Crystal record: YTaO4 (Cmc21)

YTaO4 was derived from LaTaO4 (Cmc21) by replacing La by Y.

Method
Our DFT code relaxed the cell in r2SCAN, with our DFT code's soft PAW datasets, plane waves to 500 eV, Gaussian smearing of 0.02 eV. A copy was also relaxed with the hybrid HSE06 (our DFT code) and PBEsol (our DFT code).

Computing times, on virtual CPUs of a shared AMD EPYC server
Method | k-points | One run
r2SCAN (our DFT code) | 6×4×6 | 76 s on 1 CPU
PBEsol (our DFT code) | 6×4×6 | 41 s on 1 CPU
r2SCAN (our DFT code, second run) | 6×4×6 | 45 s on 1 CPU
RS-DDH (VASP) | 3×2×3 | not given
HSE06 (our DFT code) | 4×3×4 | 81 s on 1 CPU
One run is the wall time to compute the 12-atom cell from scratch, at fixed geometry with those k-points, plus any analysis of its bands, orbitals and charges, which differs between methods. One run of RS-DDH (VASP) leaves out the run for its permittivity. Semilocal runs correct the energies, forces and stresses of HSE06 (our DFT code) for a coarse k-mesh, and a single run's time leaves them out.

A machine-learned potential finds that this structure, once disturbed, distorts and gains at least 58 meV per atom. A static permittivity above about 25 can be sensitive to the pseudopotential for Ta. Programs then differ by 10 to 40%, and two that agree can share an error. The HSE06 k-mesh is coarse, which can put its gap about 0.05 eV off.

Structure
The crystal is orthorhombic, Cmc21 (No. 36), with a = 3.848 Å, b = 15.115 Å, c = 5.410 Å. Its sites are O 4a (0, 0.0981, 0.409), 4a (0, 0.7011, 0.245), 4a (0, 0.3337, 0.241), 4a (0, 0.5242, 0.127); Y 4a (0, 0.1918, 0.026); Ta 4a (0, 0.5851, 0.465). Y has 7 O at 2.22 to 2.51 Å; Ta has 6 O at 1.87 to 2.12 Å.

Properties
Property | r2SCAN | HSE06 | PBEsol
Band gap (eV) | 4.12 | 5.20 | 3.61
Formation energy (eV/atom) | −3.480 | −3.329 | −3.258
Volume per atom (Å³) | 13.11 | 13.17 | 13.03
Mean static permittivity | 29.8 | n/a | 29.4
Bulk modulus (GPa) | n/a | 116 | 108
Harmonic-mean electron mass (m_e) | n/a | 1.575 | 1.638

In r2SCAN the gap is indirect; the valence edge is mainly O p; the conduction edge is mainly Ta d.

Experiment
A sample of this composition has been made, with a cell that fits P2/c (Lepple et al., 2020).

Stability
At 0 K, r2SCAN finds no imaginary vibration at the zone centre, though the machine-learned potential SevenNet-l3i5 finds it unstable, with imaginary vibration in a supercell of 48 atoms (down to 66i cm⁻¹).